Monoclinic CrPTe3 from first principles

This crystal was built from CrPSe3 (C2/m) by replacing Se by Te.

Method
We optimised the atoms and lattice with plane-wave rev-vdW-DF2 in VASP, keeping the symmetry.

Computing times, on virtual CPUs of a shared Intel Xeon server
Method | k-points | One run
rev-vdW-DF2 (VASP) | 6×6×5 | 3.4 min on 8 CPUs
r2SCAN (VASP) | 6×6×5 | 9 min on 4 CPUs
HSE06 (VASP) | 3×3×3 | 8.9 min on 12 CPUs
One run is the wall time to compute the 10-atom cell from scratch, at fixed geometry with those k-points, plus any analysis of its bands, orbitals and charges, which differs between methods.

A machine-learned potential finds that this structure, once disturbed, distorts and gains at least 9 meV per atom. The formation energy's elemental references include orthorhombic P. The density of states is a broadened average over interpolated bands, and can be 20% or more from the value at the Fermi level itself. Bulk CrPTe3 was computed with parallel spins. At its relaxed geometry under rev-vdW-DF2, one antiparallel start ends about 125 meV per magnetic atom higher, and no other order was tried.

Structure
The crystal is monoclinic (C2/m). Its primitive cell in extended XYZ format, in Å:
10
Lattice="3.4311 -5.8632 -0.0031 3.4311 5.8632 -0.0031 -2.2839 0 6.7037" pbc="T T T"
P -0.015 0 1.121
P 4.594 0 5.577
Cr 3.431 1.953 -0.003
Cr 3.431 -1.953 -0.003
Te 4.239 0 1.696
Te 0.339 0 5.001
Te 1.296 -2.195 1.656
Te 1.296 2.195 1.656
Te 3.282 2.195 5.041
Te 3.282 -2.195 5.041

Properties
Property | rev-vdW-DF2
Formation energy (eV/atom) | −0.010
Spin moment per atom (μB) | 0.55
Volume per atom (Å³) | 26.96
Density of states at E_F (states/eV per atom) | 0.36

It has no band gap in rev-vdW-DF2, and the states at the Fermi level are mainly Te p and Cr d.